Computed properties of ScNiO3 (R-3c)

This crystal was built from LaNiO3 (R-3c) by replacing La by Sc.

Structure relaxed by r2SCAN in the program VASP. Relaxed separately: PBEsol (VASP) and the machine-learned potential SevenNet-0.

Computing times, on virtual CPUs of a shared Intel Xeon server
Method | k-points | One run
r2SCAN (VASP) | 8×8×8 | not given
r2SCAN (GPAW) | 8×8×8 | 13 min on 8 CPUs
PBEsol (VASP) | 8×8×8 | not given
TM (VASP) | 8×8×8 | not given
HSE06 (VASP) | 8×8×8 | not given
SevenNet-0 | n/a | under 1 s on 1 CPU
PBEsol+DMFT (w2dynamics) | 10×10×10 | not given
One run is the wall time to compute the 10-atom cell from scratch, at fixed geometry with those k-points, plus any analysis of its bands, orbitals and charges, which differs between methods. HSE06 (VASP) takes its exact exchange from every second k-point along each axis. DMFT's k-points and times are for primitive cells, which can have fewer atoms, and one run covers its bands and all the iterations of its loop.

A machine-learned potential finds that this structure, once disturbed, distorts and gains at least 46 meV per atom. r2SCAN tends to overstate a metal's moments. The density of states is a broadened average over interpolated bands, and can be 20% or more from the value at the Fermi level itself. Bulk ScNiO3 was computed with parallel spins. At its relaxed geometry under PBEsol, one antiparallel start ends about 15 meV per magnetic atom higher, and no other order was tried. That test may not hold for r2SCAN, which finds much larger moments.

The crystal is trigonal (R-3c). Its primitive cell in POSCAR format:
ScNiO3
1.0
2.618 1.5115 4.0736
-2.618 1.5115 4.0736
0 -3.023 4.0736
O Ni Sc
6 2 2
Direct
0.6394 0.8606 0.25
0.3606 0.1394 0.75
0.25 0.6394 0.8606
0.75 0.3606 0.1394
0.8606 0.25 0.6394
0.1394 0.75 0.3606
0 0 0
0.5 0.5 0.5
0.25 0.25 0.25
0.75 0.75 0.75

Method | Formation energy (eV/atom) | Spin moment per atom (μB) | Volume per atom (Å³) | Density of states at E_F (states/eV per atom)
r2SCAN | −2.359 | 0.20 | 9.67 | 0.12
PBEsol | n/a | 0.13 | n/a | 0.34
SevenNet-0 | n/a | n/a | 10.14 | n/a

It has no band gap in r2SCAN, and the states at the Fermi level are mainly Ni d and O p. It has none in HSE06 either. Dynamical mean-field theory (PBEsol+DMFT in w2dynamics; U = 8.9 eV and J = 0.93 eV on Ni d; a static U of 8 eV on O p) describes the paramagnet at 600 K. Such results depend on U and J, and some true Mott insulators stay metals. The paramagnet is a metal whose quasiparticles are damped, so its mass enhancement is rough. It has a mass enhancement of 2.7 and no large unscreened d moment.

At 0 K, SevenNet-0 finds it unstable, with imaginary vibration at the zone centre (down to 244i cm⁻¹).